Relaxed structures: Sn2Ge2Se3Te

Hydrostatic pressure was applied to Sn2Ge2Se3Te. The atoms and the lattice relaxed at each pressure.

Sn2Ge2Se3Te (P4/mmm), unstable to distortion according to a learned potential, relaxed in WC (GPAW):
{"group": "P4/mmm", "cell": {"a": 5.846, "c": 5.901}, "sites": [["Ge", "2e", 0, 0.5, 0.5], ["Se", "1b", 0, 0, 0.5], ["Se", "2f", 0, 0.5, 0], ["Sn", "1a", 0, 0, 0], ["Sn", "1c", 0.5, 0.5, 0], ["Te", "1d", 0.5, 0.5, 0.5]]}

Sn2Ge2Se3Te (P4/mmm), at 0.5 GPa, relaxed in r2SCAN (VASP):
{"group": "P4/mmm", "cell": {"a": 5.894, "c": 5.954}, "sites": [["Ge", "2e", 0, 0.5, 0.5], ["Se", "1b", 0, 0, 0.5], ["Se", "2f", 0, 0.5, 0], ["Sn", "1a", 0, 0, 0], ["Sn", "1c", 0.5, 0.5, 0], ["Te", "1d", 0.5, 0.5, 0.5]]}

Sn2Ge2Se3Te (P4/mmm), at 0.5 GPa, relaxed in PBEsol (VASP):
{"group": "P4/mmm", "cell": {"a": 5.833, "c": 5.888}, "sites": [["Ge", "2e", 0, 0.5, 0.5], ["Se", "1b", 0, 0, 0.5], ["Se", "2f", 0, 0.5, 0], ["Sn", "1a", 0, 0, 0], ["Sn", "1c", 0.5, 0.5, 0], ["Te", "1d", 0.5, 0.5, 0.5]]}

Sn2Ge2Se3Te (P4/mmm), at 0.5 GPa, relaxed in WC (GPAW):
{"group": "P4/mmm", "cell": {"a": 5.83, "c": 5.884}, "sites": [["Ge", "2e", 0, 0.5, 0.5], ["Se", "1b", 0, 0, 0.5], ["Se", "2f", 0, 0.5, 0], ["Sn", "1a", 0, 0, 0], ["Sn", "1c", 0.5, 0.5, 0], ["Te", "1d", 0.5, 0.5, 0.5]]}

Sn2Ge2Se3Te (P4/mmm), at 0.5 GPa, relaxed in LDA (CP2K):
{"group": "P4/mmm", "cell": {"a": 5.791, "c": 5.841}, "sites": [["Ge", "2e", 0, 0.5, 0.5], ["Se", "1b", 0, 0, 0.5], ["Se", "2f", 0, 0.5, 0], ["Sn", "1a", 0, 0, 0], ["Sn", "1c", 0.5, 0.5, 0], ["Te", "1d", 0.5, 0.5, 0.5]]}

Sn2Ge2Se3Te (P4/mmm), at 1 GPa, relaxed in r2SCAN (VASP):
{"group": "P4/mmm", "cell": {"a": 5.877, "c": 5.935}, "sites": [["Ge", "2e", 0, 0.5, 0.5], ["Se", "1b", 0, 0, 0.5], ["Se", "2f", 0, 0.5, 0], ["Sn", "1a", 0, 0, 0], ["Sn", "1c", 0.5, 0.5, 0], ["Te", "1d", 0.5, 0.5, 0.5]]}

Sn2Ge2Se3Te (P4/mmm), at 1 GPa, relaxed in PBEsol (VASP):
{"group": "P4/mmm", "cell": {"a": 5.817, "c": 5.872}, "sites": [["Ge", "2e", 0, 0.5, 0.5], ["Se", "1b", 0, 0, 0.5], ["Se", "2f", 0, 0.5, 0], ["Sn", "1a", 0, 0, 0], ["Sn", "1c", 0.5, 0.5, 0], ["Te", "1d", 0.5, 0.5, 0.5]]}

Sn2Ge2Se3Te (P4/mmm), at 1 GPa, relaxed in WC (GPAW):
{"group": "P4/mmm", "cell": {"a": 5.814, "c": 5.867}, "sites": [["Ge", "2e", 0, 0.5, 0.5], ["Se", "1b", 0, 0, 0.5], ["Se", "2f", 0, 0.5, 0], ["Sn", "1a", 0, 0, 0], ["Sn", "1c", 0.5, 0.5, 0], ["Te", "1d", 0.5, 0.5, 0.5]]}

Sn2Ge2Se3Te (P4/mmm), at 1 GPa, relaxed in LDA (CP2K):
{"group": "P4/mmm", "cell": {"a": 5.776, "c": 5.825}, "sites": [["Ge", "2e", 0, 0.5, 0.5], ["Se", "1b", 0, 0, 0.5], ["Se", "2f", 0, 0.5, 0], ["Sn", "1a", 0, 0, 0], ["Sn", "1c", 0.5, 0.5, 0], ["Te", "1d", 0.5, 0.5, 0.5]]}

Sn2Ge2Se3Te (P4/mmm), at 2 GPa, relaxed in r2SCAN (VASP):
{"group": "P4/mmm", "cell": {"a": 5.845, "c": 5.902}, "sites": [["Ge", "2e", 0, 0.5, 0.5], ["Se", "1b", 0, 0, 0.5], ["Se", "2f", 0, 0.5, 0], ["Sn", "1a", 0, 0, 0], ["Sn", "1c", 0.5, 0.5, 0], ["Te", "1d", 0.5, 0.5, 0.5]]}

Sn2Ge2Se3Te (P4/mmm), at 2 GPa, relaxed in PBEsol (VASP):
{"group": "P4/mmm", "cell": {"a": 5.786, "c": 5.839}, "sites": [["Ge", "2e", 0, 0.5, 0.5], ["Se", "1b", 0, 0, 0.5], ["Se", "2f", 0, 0.5, 0], ["Sn", "1a", 0, 0, 0], ["Sn", "1c", 0.5, 0.5, 0], ["Te", "1d", 0.5, 0.5, 0.5]]}

Sn2Ge2Se3Te (P4/mmm), at 2 GPa, relaxed in WC (GPAW):
{"group": "P4/mmm", "cell": {"a": 5.784, "c": 5.836}, "sites": [["Ge", "2e", 0, 0.5, 0.5], ["Se", "1b", 0, 0, 0.5], ["Se", "2f", 0, 0.5, 0], ["Sn", "1a", 0, 0, 0], ["Sn", "1c", 0.5, 0.5, 0], ["Te", "1d", 0.5, 0.5, 0.5]]}

Sn2Ge2Se3Te (P4/mmm), at 2 GPa, relaxed in LDA (CP2K):
{"group": "P4/mmm", "cell": {"a": 5.747, "c": 5.795}, "sites": [["Ge", "2e", 0, 0.5, 0.5], ["Se", "1b", 0, 0, 0.5], ["Se", "2f", 0, 0.5, 0], ["Sn", "1a", 0, 0, 0], ["Sn", "1c", 0.5, 0.5, 0], ["Te", "1d", 0.5, 0.5, 0.5]]}
